Magnetic moments of Ta2CrO6 (P42/mnm)

The starting structure is Materials Project mp-21512.

VASP relaxed the atoms and the lattice in PBE+U, with PBE PAW potentials (O, Cr_pv, Ta_pv), a 520 eV cutoff, Gaussian smearing of 0.05 eV, U = 3.7 eV on Cr d and 5×5×3 k-points along the computed cell's own vectors. r2SCAN was run once at that geometry, with no U, from the same starting spins. Its potential for Cr has the 3p shell in the core. The spins are collinear and spin–orbit coupling is left out, so no moment has an orbital part. An atom's moment is the part within a sphere round it, so the atoms' moments needn't add up to the cell's. In a test, such moments on V to Ni lay typically 0.2 to 0.4 μB from measured ordered moments. In a test, a search of spin orders like the one below ended with antiparallel spins for three in four known antiferromagnets, and with parallel ones for seven in eight ferromagnets.

Computing times, on virtual CPUs of a shared server
Method | k-points | Work | Runs | Total CPU time
PBE+U (VASP) | 5×5×3 | 1 cell of 18 atoms, relaxed | 5 | 31 min
r2SCAN (VASP) | 5×5×3 | 1 cell of 18 atoms, fixed geometry | 1 | 28 min
A total includes any relaxation, mostly from another method's geometry, and further runs for band edges, spin states, other properties or references, whose cells and meshes can differ.

A machine-learned potential finds that the relaxed structure, once disturbed, distorts and gains about 6 meV per atom or more. The PBE+U formation energy is against the pure elements, each relaxed by the same method but with no U on Cr. It includes the fitted corrections of Wang et al. (2021) that the Materials Project uses: −0.687 eV for each O and −1.999 eV for each Cr. In a test on known compounds, such values lay typically 0.05 eV per atom from measured enthalpies, and over 0.18 in one case of ten. It doesn't show whether the crystal is stable against other compounds.

The crystal is tetragonal (P42/mnm). Its 18-atom cell in extended XYZ format, in Å:
18
Lattice="4.803 0 0 0 4.803 0 0 0 9.4299" pbc="T T T"
O 1.498 1.498 4.715
O 0.903 3.9 0
O 3.9 0.903 0
O 3.305 3.305 4.715
O 1.403 1.403 7.698
O 0.999 3.804 2.984
O 3.804 0.999 2.984
O 3.804 0.999 6.446
O 0.999 3.804 6.446
O 3.4 3.4 7.698
O 1.403 1.403 1.731
O 3.4 3.4 1.731
Cr 2.402 2.402 0
Cr 0 0 4.715
Ta 2.402 2.402 6.302
Ta 0 0 1.588
Ta 2.402 2.402 3.127
Ta 0 0 7.842

Spin moments in μB, in the same order of atoms:
PBE+U: 0.02 −0.02 −0.02 0.02 0.00 0.00 0.00 0.00 0.00 0.00 0.00 0.00 3.69 −3.69 −0.04 0.04 −0.04 0.04
r2SCAN: 0.02 −0.02 −0.02 0.02 0.00 0.00 0.00 0.00 0.00 0.00 0.00 0.00 3.62 −3.62 −0.06 0.06 −0.06 0.06

Property | Method and value
Net spin moment of the 18-atom cell | PBE+U gives 0.00 μB, r2SCAN gives 0.00 μB
Formation energy | PBE+U gives −3.046 eV/atom
Volume | PBE+U gives 12.09 Å³ per atom

In PBE+U the state given has antiparallel spins that cancel, and a gap at the computed k-points. Its spins started with sizes of 4 μB on Cr. The crystal was first relaxed from a start with parallel spins, and one other pattern of signs was then tried at that geometry. That lay 2 meV per atom of Cr below the first state, so it was relaxed in its turn and is the one given. The first had parallel spins, with a net moment of 8.00 μB for this cell. So small a difference leaves the true order open. The relaxation kept the symmetry of the atoms and their starting spins. Any distortions of under 0.02 Å were then averaged out.

The measured lattice constant a is 4.745 Å (Crystallography Open Database entry 1001091, 1971), while PBE+U gives 4.803 Å. The measured lattice constant c is 9.305 Å (Crystallography Open Database entry 1001091, 1971), while PBE+U gives 9.430 Å.